Crystal record: YMn2Ga2C (P4/mmm)

The starting structure is a calculated one from the Alexandria database (agm004749020).

r2SCAN: meta-GGA DFT (our DFT code), gave the structure
HSE06: hybrid DFT (our DFT code), relaxed for itself
PBEsol: plane-wave DFT (our DFT code), relaxed for itself
PBEsol+SOC: plane-wave DFT (VASP), at the r2SCAN geometry

Computing times, on virtual CPUs of a shared AMD EPYC server
Method | k-points | One run
r2SCAN (our DFT code) | 11×11×8 | 88 s on 1 CPU
PBEsol (our DFT code) | 11×11×8 | 60 s on 1 CPU
PBEsol+SOC (VASP) | 11×11×8 | not given
OFR2 (VASP) | 11×11×8 | not given
r2SCAN (our DFT code, second run) | 11×11×8 | 61 s on 1 CPU
HSE06 (our DFT code) | 9×9×7 | 53 s on 12 CPUs
HISS (our DFT code) | 9×9×7 | 36 s on 12 CPUs
PBEsol+DMFT (w2dynamics) | 10×10×8 | not given
One run is the wall time to compute the 6-atom cell from scratch, at fixed geometry with those k-points, plus any analysis of its bands, orbitals and charges, which differs between methods. DMFT's k-points and times are for primitive cells, which can have fewer atoms, and one run covers its bands and all the iterations of its loop.

r2SCAN tends to overstate a metal's moments. The formation energy's elemental references include diamond-cubic C and antiferromagnetic fcc Mn. HSE06 tends to make a metal's bands too wide and its moments too large, so a GGA is often nearer to measurement. The density of states is a broadened average over interpolated bands, and can be 20% or more from the value at the Fermi level itself. Bulk YMn2Ga2C was computed with parallel spins. At its relaxed geometry under PBEsol, one antiparallel start ends within 15 meV per magnetic atom, so the true order is left open. That test may not hold for r2SCAN, which finds much larger moments.

The crystal is tetragonal (P4/mmm). Its primitive cell in fractional coordinates:
a, b, c = 4.024, 4.024, 5.541 Å; α, β, γ = 90°, 90°, 90°
C 0 0 0.5
Mn 0 0.5 0.5
Mn 0.5 0 0.5
Ga 0.5 0.5 0.2197
Ga 0.5 0.5 0.7803
Y 0 0 0

Property | r2SCAN | HSE06 | PBEsol | PBEsol+SOC
Formation energy (eV/atom) | −0.438 | −0.237 | −0.457 | n/a
Spin moment per atom (μB) | 0.89 | 0.98 | 0.27 | 0.33
Volume per atom (Å³) | 14.95 | 15.40 | 13.56 | n/a
Bulk modulus (GPa) | n/a | 100 | 160 | n/a
Density of states at E_F (states/eV per atom) | 0.36 | 0.32 | 0.54 | 0.63
Shear modulus (GPa) | n/a | 71 | 111 | n/a

It has no band gap in r2SCAN. It has none in HSE06 or HISS either. Dynamical mean-field theory (PBEsol+DMFT in w2dynamics; U = 6 eV and J = 0.76 eV on Mn d) describes the paramagnet at 600 K. Such results depend on U and J. The paramagnet is a metal whose quasiparticles are damped, so its mass enhancement is rough. It has a mass enhancement of 2.8 and unscreened d moments of up to 1.3 μB.

At 0 K, r2SCAN finds no imaginary vibration at the zone centre, though the machine-learned potential MACE-MPA-0 finds it unstable, with imaginary vibration at the zone centre (down to 48i cm⁻¹).